Relaxed structures: Ba2NbSnO6

Biaxial strain was applied to Ba2NbSnO6 in the (001) plane. Positive strain is tensile. The atoms and the rest of the lattice relaxed, so that the only stress is the imposed one.

Ba2NbSnO6 (P4/mmm), -1.5% biaxial strain in the (001) plane, relaxed in PBE (VASP):
{"group": "P4/mmm", "cell": {"a": 4.139, "c": 8.569}, "sites": [["Ba", "2h", 0.5, 0.5, 0.2511], ["Nb", "1a", 0, 0, 0], ["O", "2e", 0, 0.5, 0.5], ["O", "2f", 0, 0.5, 0], ["O", "2g", 0, 0, 0.2311], ["Sn", "1b", 0, 0, 0.5]]}

Ba2NbSnO6 (P4/mmm), -0.75% biaxial strain in the (001) plane, relaxed in PBE (VASP):
{"group": "P4/mmm", "cell": {"a": 4.17, "c": 8.525}, "sites": [["Ba", "2h", 0.5, 0.5, 0.2512], ["Nb", "1a", 0, 0, 0], ["O", "2e", 0, 0.5, 0.5], ["O", "2f", 0, 0.5, 0], ["O", "2g", 0, 0, 0.2314], ["Sn", "1b", 0, 0, 0.5]]}

Ba2NbSnO6 (P4/mmm), +0.75% biaxial strain in the (001) plane, relaxed in PBE (VASP):
{"group": "P4/mmm", "cell": {"a": 4.233, "c": 8.441}, "sites": [["Ba", "2h", 0.5, 0.5, 0.2512], ["Nb", "1a", 0, 0, 0], ["O", "2e", 0, 0.5, 0.5], ["O", "2f", 0, 0.5, 0], ["O", "2g", 0, 0, 0.232], ["Sn", "1b", 0, 0, 0.5]]}

Ba2NbSnO6 (P4/mmm), +1.5% biaxial strain in the (001) plane, relaxed in PBE (VASP):
{"group": "P4/mmm", "cell": {"a": 4.265, "c": 8.403}, "sites": [["Ba", "2h", 0.5, 0.5, 0.2512], ["Nb", "1a", 0, 0, 0], ["O", "2e", 0, 0.5, 0.5], ["O", "2f", 0, 0.5, 0], ["O", "2g", 0, 0, 0.2322], ["Sn", "1b", 0, 0, 0.5]]}

Ba2NbSnO6 (P4/mmm), +1.5% biaxial strain in the (001) plane, other dimensions held, relaxed in PBE (VASP):
{"group": "P4/mmm", "cell": {"a": 4.265, "c": 8.481}, "sites": [["Ba", "2h", 0.5, 0.5, 0.2514], ["Nb", "1a", 0, 0, 0], ["O", "2e", 0, 0.5, 0.5], ["O", "2f", 0, 0.5, 0], ["O", "2g", 0, 0, 0.2307], ["Sn", "1b", 0, 0, 0.5]]}
